Computed properties of Zr2PdZn3In2 (P-4m2)

Zr2PdZn3In2 was built from Zr2PdCu3In2 (P-4m2) by replacing Cu by Zn.

Our DFT code relaxed the cell in r2SCAN, with our DFT code's soft PAW datasets, plane waves to 500 eV, Gaussian smearing of 0.1 eV. That geometry also served for the hybrid HSE06 (our DFT code). A copy was also relaxed with PBEsol (our DFT code) and the machine-learned potential MACE-MPA-0.

Computing times, on virtual CPUs of a shared AMD EPYC server
Method | k-points | One run
r2SCAN (our DFT code) | 8×8×6 | 77 s on 1 CPU
PBEsol (our DFT code) | 8×8×6 | 53 s on 1 CPU
SCAN+rVV10 (VASP) | 8×8×6 | not given
LAK (VASP) | 8×8×6 | not given
HSE06 (our DFT code) | 7×7×5 | 61 s on 6 CPUs
MACE-MPA-0 | n/a | under 1 s on 1 CPU
PBEsol+DMFT (w2dynamics) | 8×8×6 | not given
One run is the wall time to compute the 8-atom cell from scratch, at fixed geometry with those k-points, plus any analysis of its bands, orbitals and charges, which differs between methods. DMFT's k-points and times are for primitive cells, which can have fewer atoms, and one run covers its bands and all the iterations of its loop.

A machine-learned potential finds that this structure, once disturbed, distorts and gains at least 32 meV per atom. HSE06 tends to make a metal's bands too wide and its moments too large, so a GGA is often nearer to measurement. The density of states is a broadened average over interpolated bands, and can be 20% or more from the value at the Fermi level itself.

Property | Method and value
Formation energy (eV/atom) | r2SCAN gives −0.292, PBEsol gives −0.278, MACE-MPA-0 gives −0.254
Volume per atom (Å³) | r2SCAN gives 17.91, PBEsol gives 17.53, MACE-MPA-0 gives 18.07
Bulk modulus (GPa) | PBEsol gives 113
Density of states at E_F (states/eV per atom) | r2SCAN gives 0.42, HSE06 gives 0.33, PBEsol gives 0.44
Shear modulus (GPa) | PBEsol gives 25
Debye temperature from elasticity (K) | PBEsol gives 224
Highest phonon at Γ (cm⁻¹) | PBEsol gives 211, MACE-MPA-0 gives 202

It has no band gap in r2SCAN. It has none in HSE06 either. Dynamical mean-field theory (PBEsol+DMFT in w2dynamics; U = 5.1 eV and J = 0.7 eV on Pd d) describes the paramagnet at 600 K. Such results depend on U and J. The paramagnet is a Fermi liquid. It has a mass enhancement of 1.0 and no large unscreened d moment.

At 0 K, PBEsol finds no imaginary vibration at the zone centre, though MACE-MPA-0 finds it unstable, with imaginary vibration at the zone centre (down to 35i cm⁻¹).

data_Zr2PdZn3In2
_symmetry_space_group_name_H-M 'P-4m2'
_symmetry_Int_Tables_number 115
_cell_length_a 4.673
_cell_length_b 4.673
_cell_length_c 6.56
_cell_angle_alpha 90
_cell_angle_beta 90
_cell_angle_gamma 90
loop_
_atom_site_label
_atom_site_fract_x
_atom_site_fract_y
_atom_site_fract_z
Zn1 0.5 0.5 0
Zn2 0.5 0.5 0.5
Zn3 0 0 0.5
Zr1 0 0.5 0.2544
Pd1 0 0 0
In1 0.5 0 0.2419